Crystal record: Sc4PTeS2 (Imma)

This crystal was built from Sc4PSeS2 (P2/m) by rearranging the S and Se atoms into a pattern of space group Imma, then replacing Se by Te.

How was it computed?
VASP relaxed the cell in r2SCAN, with PBE PAW potentials (P, S, Sc_sv, Te), a 450 eV cutoff, Gaussian smearing of 0.1 eV. A copy was also relaxed with PBEsol (VASP) and the machine-learned potential PET-MAD-S 1.6.

Computing times, on virtual CPUs of a shared AMD EPYC server
Method | k-points | One run
r2SCAN (VASP) | 6×6×6 | not given
r2SCAN (GPAW) | 6×6×6 | 99 min on 8 CPUs
PBEsol (VASP) | 6×6×6 | not given
PET-MAD-S 1.6 | n/a | under 1 s on 1 CPU
One run is the wall time to compute the 16-atom cell from scratch, at fixed geometry with those k-points, plus any analysis of its bands, orbitals and charges, which differs between methods.

The formation energy's elemental references include orthorhombic P and the S8 molecule. The density of states is a broadened average over interpolated bands, and can be 20% or more from the value at the Fermi level itself.

Where are the atoms?
The crystal is orthorhombic (Imma). Its primitive cell in POSCAR format:
Sc4PTeS2
1.0
7.6759 0 0
-3.8379 -2.1671 6.3371
0 -4.53 -6.2758
P S Te Sc
2 4 2 8
Direct
0 0 0
0.5 0 0
0.5 0.5 0
0 0 0.5
0.5 0 0.5
0 0.5 0.5
0 0.5 0
0.5 0.5 0.5
0.7379 0.4758 0.2379
0.2379 0.4758 0.2379
0.2621 0.5242 0.7621
0.7621 0.5242 0.7621
0.25 0 0.7609
0.75 0 0.7683
0.25 0 0.2317
0.75 0 0.2391

What does the calculation predict?
Property | Method and value
Formation energy (eV/atom) | r2SCAN gives −1.712, PBEsol gives −1.577, PET-MAD-S 1.6 gives −1.729
Volume per atom (Å³) | r2SCAN gives 20.30, PBEsol gives 19.51, PET-MAD-S 1.6 gives 20.17
Bulk modulus (GPa) | PET-MAD-S 1.6 gives 86
Density of states within 0.4 eV of E_F (states/eV per atom) | r2SCAN gives 0.49, PBEsol gives 0.48

It has no band gap in r2SCAN, and the states at the Fermi level are mainly Sc d.

What is known of its stability?
At 0 K, PET-MAD-S 1.6 finds no imaginary vibration at the zone centre.